Relaxed structures: Au6AgIn2Sb

In Au6AgIn2Sb, one In atom in 6 (10-fold site) was replaced by Sn or Pb. All runs used one cell of 30 atoms, in which the atoms and the lattice relaxed.

Au6AgIn2Sb (Cm), relaxed in r2SCAN:
{"group": "Cm", "cell": {"a": 13.825, "b": 4.689, "c": 7.807, "beta": 123.44}, "sites": [["Ag", "2a", 0.3437, 0.5, 0.1662], ["Au", "2a", 0.0129, 0, 0.0228], ["Au", "2a", 0.0922, 0, 0.4482], ["Au", "2a", 0.0953, 0.5, 0.9204], ["Au", "2a", 0.4001, 0.5, 0.571], ["Au", "2a", 0.4133, 0, 0.0604], ["Au", "2a", 0.4739, 0, 0.4666], ["In", "2a", 0.1592, 0.5, 0.3317], ["In", "2a", 0.333, 0, 0.6517], ["Sb", "2a", 0.1763, 0, 0.8609]]}

Au6AgIn2Sb (Cm), relaxed in PBEsol:
{"group": "Cm", "cell": {"a": 13.782, "b": 4.553, "c": 7.896, "beta": 124.24}, "sites": [["Ag", "2a", 0.3377, 0.5, 0.5045], ["Au", "2a", 0.0093, 0, 0.0017], ["Au", "2a", 0.0888, 0.5, 0.2681], ["Au", "2a", 0.089, 0, 0.7407], ["Au", "2a", 0.4084, 0.5, 0.234], ["Au", "2a", 0.4169, 0, 0.7605], ["Au", "2a", 0.4754, 0, 0.4818], ["In", "2a", 0.1655, 0.5, 0.0062], ["In", "2a", 0.3318, 0, 0.0027], ["Sb", "2a", 0.1772, 0, 0.4998]]}

Sn substituting for In (10-fold site) in Au6AgIn2Sb (Cm), 1 in 6, relaxed in r2SCAN:
30
Lattice="-4.534 0 6.4151 7.0353 -6.9954 0.0672 7.0353 6.9954 0.0672" pbc="T T T"
Au 6.833 -2.332 0.095
In 4.818 -4.686 0.172
In 4.818 0.022 0.172
Au 7.109 4.664 1.457
Au 4.554 2.429 1.649
Au 7.237 -4.595 1.719
Au 7.237 -0.068 1.719
Au 11.589 -0.098 1.717
Au 4.547 -2.332 1.791
Ag -0.006 -0.034 3.043
Ag 7.029 2.366 3.11
Sb 2.177 -2.332 3.223
Ag 7.014 -2.332 3.343
Sb 2.355 2.355 3.324
Au 4.987 -4.746 3.354
Sb 9.39 -0.023 3.391
Au 4.987 0.082 3.354
Au 5.099 4.664 3.451
Au 2.344 -4.63 4.672
Au 2.344 -0.033 4.672
Au 2.42 4.664 4.806
Au 4.721 -2.332 4.939
Au -1.99 -0.005 5.009
Au 5.046 2.337 5.076
In 4.827 -4.657 6.409
In -2.096 -2.332 6.388
In 4.827 -0.007 6.409
Au 2.444 -6.869 6.472
Sn 7.14 -2.332 6.455
Au 2.444 2.205 6.472

Sn substituting for In (10-fold site) in Au6AgIn2Sb (Cm), 1 in 6, relaxed in PBEsol:
30
Lattice="-4.4883 0 6.4989 6.914 -6.8388 0.0324 6.914 6.8388 0.0324" pbc="T T T"
Sn 4.704 4.559 0.037
Au 13.746 -0.002 0.099
Au 6.832 2.282 0.067
Au 6.961 -4.533 1.603
Au 6.961 -0.026 1.603
Au 4.568 -2.28 1.673
Au 11.41 0.019 1.72
Au 4.496 2.261 1.687
Au 7.072 4.559 1.664
Ag -0.015 0.023 3.219
Sb 2.307 -2.28 3.302
Ag 6.946 -2.28 3.267
Sb 9.13 -0.012 3.293
Sb 2.216 2.292 3.261
Ag 6.899 2.256 3.252
Au 4.891 -4.556 3.401
Au 4.891 -0.004 3.401
Au 4.925 4.559 3.377
Au 2.357 -4.588 4.771
Au 2.357 0.029 4.771
Au 2.406 4.559 4.791
Au 4.8 -2.28 5.033
Au -2.186 -0.015 4.974
Au 4.728 2.295 5.006
In 4.716 -4.581 6.512
In -2.135 -2.28 6.498
Au 2.358 -2.28 6.484
In 0.152 0.005 6.461
In 4.716 0.021 6.512
In 7.066 2.274 6.494

Pb substituting for In (10-fold site) in Au6AgIn2Sb (Cm), 1 in 6, relaxed in r2SCAN:
30
Lattice="-4.5345 0 6.4997 7.0529 -6.927 0.0782 7.0529 6.927 0.0782" pbc="T T T"
Au 6.993 -6.793 0.125
In 4.813 -4.642 0.058
In 4.813 0.024 0.058
Au 6.993 2.175 0.125
Pb 4.725 4.618 0.072
Au 7.287 4.618 1.538
Au 7.164 -4.442 1.721
Au 7.164 -0.176 1.721
Au 4.647 -2.309 1.81
Au 11.573 0.083 1.833
Au 4.52 2.226 1.755
Ag -0.022 0.018 3.059
Ag 7.031 2.291 3.137
Sb 2.297 -2.309 3.272
Sb 2.273 2.385 3.335
Sb 9.326 -0.076 3.413
Au 5.165 4.618 3.372
Au 5.056 -4.625 3.527
Ag 7.069 -2.309 3.545
Au 5.056 0.007 3.527
Au 2.346 -4.652 4.676
Au 2.346 0.034 4.676
Au 2.632 4.618 4.888
Au -2.042 -0.043 5.017
Au 4.719 -2.309 5.117
Au 5.011 2.352 5.095
Au 2.22 -2.309 6.434
In -2.002 -2.309 6.489
In 4.805 -4.674 6.557
In 4.805 0.056 6.557

Pb substituting for In (10-fold site) in Au6AgIn2Sb (Cm), 1 in 6, relaxed in PBEsol:
30
Lattice="-4.4929 0 6.5282 6.9394 -6.8128 0.0445 6.9394 6.8128 0.0445" pbc="T T T"
In 2.456 -2.271 0.027
Pb 4.676 4.542 0.04
Au 6.905 -6.736 0.133
Au 6.905 2.194 0.133
Au 6.97 -4.386 1.647
Au 6.97 -0.156 1.647
Au 7.154 4.542 1.614
Au 4.49 2.149 1.734
Au 4.618 -2.271 1.763
Au 11.43 0.122 1.778
Ag -0.007 0.044 3.159
Ag 6.932 2.227 3.203
Sb 2.301 -2.271 3.298
Sb 9.145 -0.067 3.329
Sb 2.205 2.338 3.285
Au 4.995 4.542 3.297
Au 4.962 -4.529 3.512
Ag 6.98 -2.271 3.493
Au 4.962 -0.013 3.512
Au 2.36 -4.606 4.734
Au 2.36 0.064 4.734
Au 2.576 4.542 4.88
Au -2.163 -0.066 4.966
Au 4.776 2.337 5.011
Au 4.659 -2.271 5.097
Au 2.193 -2.271 6.398
In 0.186 0.015 6.458
In -2.23 2.194 6.525
In 7.126 2.256 6.503
In 4.71 0.077 6.569
